BiScSb2Se2Te4 (Pm)

This crystal was modelled from BiSb3Se2Te4 (Pm; itself made from Sb2Te3 by substitution) by replacing 33.3% of the Sb by Sc in an ordered pattern.

The geometry is from PBE (VASP, 450 eV cutoff) under symmetry constraints. Single-point runs followed with the hybrid HSE06 (VASP). Values from the machine-learned potential SevenNet-0 follow a separate relaxation.

Computing times, on virtual CPUs of a shared server
Method | k-points | One run
PBE (VASP) | 6×4×3 | not given
TASK (GPAW) | 6×4×3 | 5.5 min on 6 CPUs
HSE06 (VASP) | 3×2×2 | not given
SevenNet-0 | n/a | under 1 s on 1 CPU
One run is the wall time to compute the 10-atom cell from scratch, at fixed geometry with those k-points, plus any analysis of its bands, orbitals and charges, which differs between methods.

The HSE06 k-mesh misses a band edge, which was reached by a step of 0.36 eV along the PBE bands. Spin-orbit coupling is left out of the properties listed below, though the crystal holds Bi and Te.

The crystal is monoclinic (Pm). Its primitive cell in extended XYZ format, in Å:
10
Lattice="0 -4.2141 0.0003 -7.3528 0 -0.113 2.2998 -0.0007 -10.7367" pbc="T T T"
Se -3.796 -2.108 -7.524
Se -1.079 -2.107 -3.519
Sc -2.729 -0.001 -8.834
Sb -6.099 -2.107 -2.097
Sb 1.075 -2.108 -8.643
Te -0.322 0 -7.086
Te -4.89 0 -3.854
Te -4.97 -0.001 -10.781
Te -1.452 -2.108 -10.646
Bi -2.38 0 -2.058

At 0 K, SevenNet-0 finds no imaginary vibration in a supercell of 80 atoms. Its PBE energy of mixing from BiSb3Se2Te4 and BiSc3Se2Te4 in the P1 structure is −15 meV/atom.

Band gap (eV): PBE gives 0.74, HSE06 gives 1.19
Formation energy (eV/atom): PBE gives −0.490, SevenNet-0 gives −0.505
Volume per atom (Å³): PBE gives 33.38, SevenNet-0 gives 32.39
Bulk modulus (GPa): SevenNet-0 gives 12
Harmonic-mean electron mass (m_e): PBE gives 0.413

In PBE the gap is indirect; the valence edge is mainly Te p and Se p.